Relaxed structures: ZrCoNiZn

In ZrCoNiZn, every Ni atom was replaced by Cu or Pt. Each began in the structure of ZrCoNiZn, and the atoms and the lattice relaxed within its symmetry.

ZrCoNiZn (F-43m), relaxed in rSCAN (VASP):
{"group": "F-43m", "cell": {"a": 6.014}, "sites": [["Co", "4d", 0.25, 0.25, 0.75], ["Ni", "4c", 0.25, 0.25, 0.25], ["Zn", "4b", 0, 0, 0.5], ["Zr", "4a", 0, 0, 0]]}

ZrCoCuZn (F-43m), spin-polarized, relaxed in PBEsol (our DFT code):
{"group": "F-43m", "cell": {"a": 6.057}, "sites": [["Co", "4d", 0.25, 0.25, 0.75], ["Cu", "4c", 0.25, 0.25, 0.25], ["Zn", "4b", 0, 0, 0.5], ["Zr", "4a", 0, 0, 0]]}

ZrCoCuZn (F-43m), spin-polarized, relaxed in rSCAN (VASP):
{"group": "F-43m", "cell": {"a": 6.147}, "sites": [["Co", "4d", 0.25, 0.25, 0.75], ["Cu", "4c", 0.25, 0.25, 0.25], ["Zn", "4b", 0, 0, 0.5], ["Zr", "4a", 0, 0, 0]]}

ZrCoCuZn (F-43m), spin-polarized, relaxed in MS-B86bl (VASP):
{"group": "F-43m", "cell": {"a": 6.156}, "sites": [["Co", "4d", 0.25, 0.25, 0.75], ["Cu", "4c", 0.25, 0.25, 0.25], ["Zn", "4b", 0, 0, 0.5], ["Zr", "4a", 0, 0, 0]]}

ZrCoCuZn (F-43m), spin-polarized, relaxed in HSE06 (our DFT code):
{"group": "F-43m", "cell": {"a": 6.216}, "sites": [["Co", "4d", 0.25, 0.25, 0.75], ["Cu", "4c", 0.25, 0.25, 0.25], ["Zn", "4b", 0, 0, 0.5], ["Zr", "4a", 0, 0, 0]]}

ZrCoPtZn (F-43m), spin-polarized, relaxed in PBEsol (our DFT code):
{"group": "F-43m", "cell": {"a": 6.201}, "sites": [["Co", "4c", 0.25, 0.25, 0.25], ["Pt", "4d", 0.25, 0.25, 0.75], ["Zn", "4b", 0, 0, 0.5], ["Zr", "4a", 0, 0, 0]]}

ZrCoPtZn (F-43m), spin-polarized, relaxed in rSCAN (VASP):
{"group": "F-43m", "cell": {"a": 6.27}, "sites": [["Co", "4d", 0.25, 0.25, 0.75], ["Pt", "4c", 0.25, 0.25, 0.25], ["Zn", "4b", 0, 0, 0.5], ["Zr", "4a", 0, 0, 0]]}

ZrCoPtZn (F-43m), spin-polarized, relaxed in MS-B86bl (VASP):
{"group": "F-43m", "cell": {"a": 6.261}, "sites": [["Co", "4c", 0.25, 0.25, 0.25], ["Pt", "4d", 0.25, 0.25, 0.75], ["Zn", "4b", 0, 0, 0.5], ["Zr", "4a", 0, 0, 0]]}

ZrCoPtZn (F-43m), spin-polarized, relaxed in HSE06 (our DFT code):
{"group": "F-43m", "cell": {"a": 6.307}, "sites": [["Co", "4d", 0.25, 0.25, 0.75], ["Pt", "4c", 0.25, 0.25, 0.25], ["Zn", "4b", 0, 0, 0.5], ["Zr", "4a", 0, 0, 0]]}

ZrCoPtZn (F-43m), held on the lattice of ZrCoNiZn, spin-polarized, relaxed in r2SCAN (our DFT code):
{"group": "F-43m", "cell": {"a": 6.018}, "sites": [["Co", "4d", 0.25, 0.25, 0.75], ["Pt", "4c", 0.25, 0.25, 0.25], ["Zn", "4b", 0, 0, 0.5], ["Zr", "4a", 0, 0, 0]]}

ZrCoPtZn (F-43m), held on the lattice of ZrCoNiZn, spin-polarized, relaxed in PBEsol (our DFT code):
{"group": "F-43m", "cell": {"a": 5.985}, "sites": [["Co", "4d", 0.25, 0.25, 0.75], ["Pt", "4c", 0.25, 0.25, 0.25], ["Zn", "4b", 0, 0, 0.5], ["Zr", "4a", 0, 0, 0]]}

ZrCoPtZn (F-43m), held on the lattice of ZrCoNiZn, spin-polarized, relaxed in rSCAN (VASP):
{"group": "F-43m", "cell": {"a": 6.014}, "sites": [["Co", "4c", 0.25, 0.25, 0.25], ["Pt", "4d", 0.25, 0.25, 0.75], ["Zn", "4b", 0, 0, 0.5], ["Zr", "4a", 0, 0, 0]]}

ZrCoPtZn (F-43m), held on the lattice of ZrCoNiZn, spin-polarized, relaxed in MS-B86bl (VASP):
{"group": "F-43m", "cell": {"a": 6.029}, "sites": [["Co", "4c", 0.25, 0.25, 0.25], ["Pt", "4d", 0.25, 0.25, 0.75], ["Zn", "4b", 0, 0, 0.5], ["Zr", "4a", 0, 0, 0]]}

ZrCoPtZn (F-43m), held on the lattice of ZrCoNiZn, spin-polarized, relaxed in HSE06 (our DFT code):
{"group": "F-43m", "cell": {"a": 6.025}, "sites": [["Co", "4c", 0.25, 0.25, 0.25], ["Pt", "4d", 0.25, 0.25, 0.75], ["Zn", "4b", 0, 0, 0.5], ["Zr", "4a", 0, 0, 0]]}
